Orthorhombic Ga5Al2Sb7 from first principles

This crystal was modelled from Ga5Al2N7 (Imm2; itself made from GaN by substitution) by replacing N by Sb.

How was it computed?
We optimised the atoms and lattice with plane-wave r2SCAN in VASP, keeping the symmetry. We then ran the hybrid HSE06 (VASP) on the result. For comparison we relaxed it with PBEsol (VASP).

Computing times, on virtual CPUs of a shared Intel Xeon server
Method | k-points | One run
r2SCAN (VASP) | 6×6×6 | 3.7 min on 12 CPUs
PBEsol (VASP) | 6×6×6 | 2.6 min on 6 CPUs
MS0 (VASP) | 6×6×6 | 2.6 min on 12 CPUs
HSE06 (VASP) | 4×4×4 | 52 min on 16 CPUs
One run is the wall time to compute the 14-atom cell from scratch, at fixed geometry with those k-points, plus any analysis of its bands, orbitals and charges, which differs between methods.

Spin-orbit coupling is left out of the properties listed below, though the crystal holds Sb.

Where are the atoms?
{"space_group": "Imm2 (No. 44)", "abc_angstrom": [4.354, 30.445, 6.143], "angles": [90, 90, 90], "sites": [["Sb", "4d", 0, 0.2862, 0.2476], ["Sb", "4d", 0, 0.1423, 0.251], ["Sb", "4d", 0, 0.4289, 0.2514], ["Sb", "2a", 0, 0, 0.2509], ["Al", "4d", 0, 0.214, 0.999], ["Ga", "4d", 0, 0.358, 0.9999], ["Ga", "4d", 0, 0.0712, 0.0005], ["Ga", "2b", 0, 0.5, 0.0002]]}

What is known of its stability?
At 0 K, the machine-learned potential PET-OMat-S finds no imaginary vibration in a supercell of 56 atoms.

What does the calculation predict?
Property | r2SCAN | HSE06 | PBEsol
Band gap (eV) | 0.75 | 1.07 | 0.36
Formation energy (eV/atom) | −0.236 | n/a | −0.115
Volume per atom (Å³) | 29.08 | n/a | 28.80
Harmonic-mean electron mass (m_e) | 0.045 | n/a | 0.023

In r2SCAN the gap is direct; the valence edge is mainly Sb p; the conduction edge is mainly Ga s and Sb s.

What has been measured?
The measured band gap is 1.11 eV at 300 K (Chellu et al., 2021; on samples of about this composition whose sites are disordered), while HSE06 gives 1.07 eV.